Computed properties of V3W6Mo2 (C2/m)

The starting structure is a calculated one from the Alexandria database (agm005606235).

Structure relaxed by r2SCAN in our DFT code. Relaxed separately: the hybrid HSE06 (our DFT code), PBEsol (our DFT code) and the machine-learned potential PET-OMat-S.

Computing times, on virtual CPUs of a shared AMD EPYC server
Method | k-points | One run
r2SCAN (our DFT code) | 11×7×7 | 1.8 min on 2 CPUs
r2SCAN (VASP) | 11×7×7 | not given
PBEsol (our DFT code) | 11×7×7 | 1.7 min on 1 CPU
r2SCAN+rVV10 (our DFT code) | 11×7×7 | 81 s on 2 CPUs
TM (VASP) | 11×7×7 | not given
HSEsol (our DFT code) | 10×7×7 | 59 s on 16 CPUs
HSE06 (our DFT code) | 10×7×7 | 54 s on 16 CPUs
PET-OMat-S | n/a | under 1 s on 1 CPU
One run is the wall time to compute the 11-atom cell from scratch, at fixed geometry with those k-points, plus any analysis of its bands, orbitals and charges, which differs between methods.

HSE06 tends to make a metal's bands too wide and its moments too large, so a GGA is often nearer to measurement. The density of states is a broadened average over interpolated bands, and can be 20% or more from the value at the Fermi level itself.

The crystal is monoclinic (C2/m). Its primitive cell in fractional coordinates:
a, b, c = 2.715, 4.392, 14.163 Å; α, β, γ = 98.92°, 93.64°, 90°
V 0 0 0
V 0.5462 0.8183 0.6366
V 0.4538 0.1817 0.3634
Mo 0.3628 0.5447 0.0893
Mo 0.6372 0.4553 0.9107
W 0.2763 0.9091 0.8182
W 0.7237 0.0909 0.1818
W 0.8171 0.7275 0.4551
W 0.1829 0.2725 0.5449
W 0.0941 0.6373 0.2747
W 0.9059 0.3627 0.7253

Property | r2SCAN | HSE06 | PBEsol | PET-OMat-S
Formation energy (eV/atom) | −0.091 | −0.101 | −0.089 | −0.083
Volume per atom (Å³) | 15.13 | 14.98 | 14.88 | 15.36
Bulk modulus (GPa) | n/a | n/a | 284 | 258
Density of states within 0.4 eV of E_F (states/eV per atom) | 0.49 | 0.39 | 0.51 | n/a
Shear modulus (GPa) | n/a | n/a | 127 | 101
Debye temperature from elasticity (K) | n/a | n/a | 397 | 357
Highest phonon at Γ (cm⁻¹) | n/a | n/a | 276 | 264

It has no band gap in r2SCAN, and the states at the Fermi level are mainly V d and W d. It has none in HSEsol or HSE06 either.

At 0 K, PBEsol finds no imaginary vibration at the zone centre.